Relaxed structures: WMoSe4

A uniaxial stress strained WMoSe4 along [100]. Positive strain is tensile. Indices refer to the conventional cell of the ordered crystal (P21/m). The atoms and the rest of the lattice relaxed, so that the only stress is the imposed one.

WMoSe4 (P21/m), -2.4% uniaxial strain along [100], relaxed in PBE+D3(BJ) (VASP):
{"group": "P2_1/m", "cell": {"a": 5.768, "b": 3.296, "c": 12.702, "beta": 93.38}, "sites": [["Mo", "2e", 0.1929, 0.25, 0.0077], ["Se", "2e", 0.0641, 0.25, 0.3883], ["Se", "2e", 0.0994, 0.75, 0.1482], ["Se", "2e", 0.4063, 0.75, 0.8888], ["Se", "2e", 0.435, 0.25, 0.6498], ["W", "2e", 0.3094, 0.75, 0.5073]]}

WMoSe4 (P21/m), -1.2% uniaxial strain along [100], relaxed in PBE+D3(BJ) (VASP):
{"group": "P2_1/m", "cell": {"a": 5.838, "b": 3.288, "c": 12.661, "beta": 94.23}, "sites": [["Mo", "2e", 0.1928, 0.25, 0.0077], ["Se", "2e", 0.0596, 0.25, 0.3888], ["Se", "2e", 0.1026, 0.75, 0.1485], ["Se", "2e", 0.4041, 0.75, 0.8892], ["Se", "2e", 0.4399, 0.25, 0.6501], ["W", "2e", 0.3101, 0.75, 0.5071]]}

WMoSe4 (P21/m), +1.2% uniaxial strain along [100], relaxed in PBE+D3(BJ) (VASP):
{"group": "P2_1/m", "cell": {"a": 5.98, "b": 3.272, "c": 12.575, "beta": 95.12}, "sites": [["Mo", "2e", 0.1922, 0.25, 0.0075], ["Se", "2e", 0.0546, 0.25, 0.3895], ["Se", "2e", 0.1048, 0.75, 0.1489], ["Se", "2e", 0.4031, 0.75, 0.89], ["Se", "2e", 0.4454, 0.25, 0.6505], ["W", "2e", 0.3113, 0.75, 0.5068]]}

WMoSe4 (P21/m), +2.4% uniaxial strain along [100], relaxed in PBE+D3(BJ) (VASP):
{"group": "P2_1/m", "cell": {"a": 6.051, "b": 3.266, "c": 12.493, "beta": 95.29}, "sites": [["Mo", "2e", 0.1923, 0.25, 0.0072], ["Se", "2e", 0.0539, 0.25, 0.3898], ["Se", "2e", 0.1044, 0.75, 0.1493], ["Se", "2e", 0.4037, 0.75, 0.8903], ["Se", "2e", 0.4466, 0.25, 0.6511], ["W", "2e", 0.3119, 0.75, 0.5065]]}

WMoSe4 (P21/m), +2.4% uniaxial strain along [100], other dimensions held, relaxed in PBE+D3(BJ) (VASP):
{"group": "P2_1/m", "cell": {"a": 6.051, "b": 3.28, "c": 12.62, "beta": 94.81}, "sites": [["Mo", "2e", 0.1917, 0.25, 0.0072], ["Se", "2e", 0.0563, 0.25, 0.3909], ["Se", "2e", 0.1028, 0.75, 0.1478], ["Se", "2e", 0.4052, 0.75, 0.8913], ["Se", "2e", 0.444, 0.25, 0.6495], ["W", "2e", 0.3119, 0.75, 0.5066]]}
